Relaxed structures: Sr2PtCoSi2

Biaxial strain was applied to Sr2PtCoSi2 in the (001) plane. Positive strain is tensile. The atoms and the rest of the lattice relaxed, so that the only stress is the imposed one.

Sr2PtCoSi2 (P-4m2), relaxed in LDA (GPAW):
{"group": "P-4m2", "cell": {"a": 3.912, "c": 8.587}, "sites": [["Co", "1a", 0, 0, 0], ["Pt", "1b", 0.5, 0.5, 0], ["Si", "2g", 0, 0.5, 0.8487], ["Sr", "2g", 0, 0.5, 0.3149]]}

Sr2PtCoSi2 (P-4m2), relaxed in OFR2 (VASP):
{"group": "P-4m2", "cell": {"a": 3.931, "c": 8.97}, "sites": [["Co", "1a", 0, 0, 0], ["Pt", "1b", 0.5, 0.5, 0], ["Si", "2g", 0, 0.5, 0.8542], ["Sr", "2g", 0, 0.5, 0.3089]]}

Sr2PtCoSi2 (P-4m2), -1.6% biaxial strain in the (001) plane, relaxed in r2SCAN (VASP):
{"group": "P-4m2", "cell": {"a": 3.886, "c": 9.382}, "sites": [["Co", "1a", 0, 0, 0], ["Pt", "1b", 0.5, 0.5, 0], ["Si", "2g", 0, 0.5, 0.8594], ["Sr", "2g", 0, 0.5, 0.3058]]}

Sr2PtCoSi2 (P-4m2), -1.6% biaxial strain in the (001) plane, relaxed in PBEsol (VASP):
{"group": "P-4m2", "cell": {"a": 3.864, "c": 9.04}, "sites": [["Co", "1a", 0, 0, 0], ["Pt", "1b", 0.5, 0.5, 0], ["Si", "2g", 0, 0.5, 0.8525], ["Sr", "2g", 0, 0.5, 0.3114]]}

Sr2PtCoSi2 (P-4m2), -1.6% biaxial strain in the (001) plane, relaxed in OFR2 (VASP):
{"group": "P-4m2", "cell": {"a": 3.869, "c": 9.197}, "sites": [["Co", "1a", 0, 0, 0], ["Pt", "1b", 0.5, 0.5, 0], ["Si", "2g", 0, 0.5, 0.8557], ["Sr", "2g", 0, 0.5, 0.3091]]}

Sr2PtCoSi2 (P-4m2), -0.8% biaxial strain in the (001) plane, relaxed in r2SCAN (VASP):
{"group": "P-4m2", "cell": {"a": 3.918, "c": 9.289}, "sites": [["Co", "1a", 0, 0, 0], ["Pt", "1b", 0.5, 0.5, 0], ["Si", "2g", 0, 0.5, 0.8591], ["Sr", "2g", 0, 0.5, 0.3053]]}

Sr2PtCoSi2 (P-4m2), -0.8% biaxial strain in the (001) plane, relaxed in PBEsol (VASP):
{"group": "P-4m2", "cell": {"a": 3.896, "c": 8.898}, "sites": [["Co", "1a", 0, 0, 0], ["Pt", "1b", 0.5, 0.5, 0], ["Si", "2g", 0, 0.5, 0.8512], ["Sr", "2g", 0, 0.5, 0.3125]]}

Sr2PtCoSi2 (P-4m2), -0.8% biaxial strain in the (001) plane, relaxed in OFR2 (VASP):
{"group": "P-4m2", "cell": {"a": 3.9, "c": 9.081}, "sites": [["Co", "1a", 0, 0, 0], ["Pt", "1b", 0.5, 0.5, 0], ["Si", "2g", 0, 0.5, 0.8549], ["Sr", "2g", 0, 0.5, 0.3091]]}

Sr2PtCoSi2 (P-4m2), +0.8% biaxial strain in the (001) plane, relaxed in r2SCAN (VASP):
{"group": "P-4m2", "cell": {"a": 3.981, "c": 9.078}, "sites": [["Co", "1a", 0, 0, 0], ["Pt", "1b", 0.5, 0.5, 0], ["Si", "2g", 0, 0.5, 0.8585], ["Sr", "2g", 0, 0.5, 0.3047]]}

Sr2PtCoSi2 (P-4m2), +0.8% biaxial strain in the (001) plane, relaxed in PBEsol (VASP):
{"group": "P-4m2", "cell": {"a": 3.958, "c": 8.709}, "sites": [["Co", "1a", 0, 0, 0], ["Pt", "1b", 0.5, 0.5, 0], ["Si", "2g", 0, 0.5, 0.8509], ["Sr", "2g", 0, 0.5, 0.3114]]}

Sr2PtCoSi2 (P-4m2), +0.8% biaxial strain in the (001) plane, relaxed in OFR2 (VASP):
{"group": "P-4m2", "cell": {"a": 3.963, "c": 8.865}, "sites": [["Co", "1a", 0, 0, 0], ["Pt", "1b", 0.5, 0.5, 0], ["Si", "2g", 0, 0.5, 0.854], ["Sr", "2g", 0, 0.5, 0.3085]]}

Sr2PtCoSi2 (P-4m2), +1.6% biaxial strain in the (001) plane, relaxed in r2SCAN (VASP):
{"group": "P-4m2", "cell": {"a": 4.012, "c": 8.979}, "sites": [["Co", "1a", 0, 0, 0], ["Pt", "1b", 0.5, 0.5, 0], ["Si", "2g", 0, 0.5, 0.8588], ["Sr", "2g", 0, 0.5, 0.3043]]}

Sr2PtCoSi2 (P-4m2), +1.6% biaxial strain in the (001) plane, relaxed in PBEsol (VASP):
{"group": "P-4m2", "cell": {"a": 3.99, "c": 8.622}, "sites": [["Co", "1a", 0, 0, 0], ["Pt", "1b", 0.5, 0.5, 0], ["Si", "2g", 0, 0.5, 0.8514], ["Sr", "2g", 0, 0.5, 0.3107]]}

Sr2PtCoSi2 (P-4m2), +1.6% biaxial strain in the (001) plane, relaxed in LDA (GPAW):
{"group": "P-4m2", "cell": {"a": 3.975, "c": 8.373}, "sites": [["Co", "1a", 0, 0, 0], ["Pt", "1b", 0.5, 0.5, 0], ["Si", "2g", 0, 0.5, 0.8484], ["Sr", "2g", 0, 0.5, 0.3146]]}

Sr2PtCoSi2 (P-4m2), +1.6% biaxial strain in the (001) plane, relaxed in OFR2 (VASP):
{"group": "P-4m2", "cell": {"a": 3.994, "c": 8.764}, "sites": [["Co", "1a", 0, 0, 0], ["Pt", "1b", 0.5, 0.5, 0], ["Si", "2g", 0, 0.5, 0.8542], ["Sr", "2g", 0, 0.5, 0.3081]]}

Sr2PtCoSi2 (P-4m2), +1.6% biaxial strain in the (001) plane, other dimensions held, relaxed in r2SCAN (VASP):
{"group": "P-4m2", "cell": {"a": 4.012, "c": 9.185}, "sites": [["Co", "1a", 0, 0, 0], ["Pt", "1b", 0.5, 0.5, 0], ["Si", "2g", 0, 0.5, 0.8618], ["Sr", "2g", 0, 0.5, 0.2999]]}

Sr2PtCoSi2 (P-4m2), +1.6% biaxial strain in the (001) plane, other dimensions held, relaxed in PBEsol (VASP):
{"group": "P-4m2", "cell": {"a": 3.99, "c": 8.797}, "sites": [["Co", "1a", 0, 0, 0], ["Pt", "1b", 0.5, 0.5, 0], ["Si", "2g", 0, 0.5, 0.8545], ["Sr", "2g", 0, 0.5, 0.3072]]}

Sr2PtCoSi2 (P-4m2), +1.6% biaxial strain in the (001) plane, other dimensions held, relaxed in OFR2 (VASP):
{"group": "P-4m2", "cell": {"a": 3.994, "c": 8.97}, "sites": [["Co", "1a", 0, 0, 0], ["Pt", "1b", 0.5, 0.5, 0], ["Si", "2g", 0, 0.5, 0.8577], ["Sr", "2g", 0, 0.5, 0.304]]}
